Relaxed structures: Sr4SnP

One point defect at a time was put into Sr4SnP: P vacancy; Sn-on-P antisite. The perfect cell has 24 atoms. Its lattice was held, and the atoms relaxed.

Sr4SnP (P4/mmm), relaxed in PBEsol:
{"group": "P4/mmm", "cell": {"a": 5.329, "c": 7.556}, "sites": [["P", "1d", 0.5, 0.5, 0.5], ["Sn", "1a", 0, 0, 0], ["Sr", "4i", 0, 0.5, 0.2639]]}

A neutral P vacancy in Sr4SnP (P4/mmm), 24-atom cell, relaxed in r2SCAN:
{"group": "I4/mmm", "cell": {"a": 10.785, "c": 15.289}, "sites": [["P", "2a", 0, 0, 0], ["P", "4c", 0, 0.5, 0], ["Sn", "8f", 0.25, 0.25, 0.25], ["Sr", "16n", 0, 0.2476, 0.1173], ["Sr", "16n", 0, 0.2591, 0.3793]]}

A neutral P vacancy in Sr4SnP (P4/mmm), 24-atom cell, relaxed in PBEsol:
{"group": "I4/mmm", "cell": {"a": 10.658, "c": 15.112}, "sites": [["P", "2a", 0, 0, 0], ["P", "4c", 0, 0.5, 0], ["Sn", "8f", 0.25, 0.25, 0.25], ["Sr", "16n", 0, 0.2474, 0.1173], ["Sr", "16n", 0, 0.2593, 0.3791]]}

A neutral Sn-on-P antisite in Sr4SnP (P4/mmm), 24-atom cell, relaxed in r2SCAN:
{"group": "I4/mmm", "cell": {"a": 10.785, "c": 15.289}, "sites": [["P", "2a", 0, 0, 0], ["P", "4c", 0, 0.5, 0], ["Sn", "2b", 0, 0, 0.5], ["Sn", "8f", 0.25, 0.25, 0.25], ["Sr", "16n", 0, 0.2495, 0.1184], ["Sr", "16n", 0, 0.2559, 0.3788]]}

A neutral Sn-on-P antisite in Sr4SnP (P4/mmm), 24-atom cell, relaxed in PBEsol:
{"group": "I4/mmm", "cell": {"a": 10.658, "c": 15.112}, "sites": [["P", "2a", 0, 0, 0], ["P", "4c", 0, 0.5, 0], ["Sn", "2b", 0, 0, 0.5], ["Sn", "8f", 0.25, 0.25, 0.25], ["Sr", "16n", 0, 0.2493, 0.1186], ["Sr", "16n", 0, 0.2564, 0.3786]]}
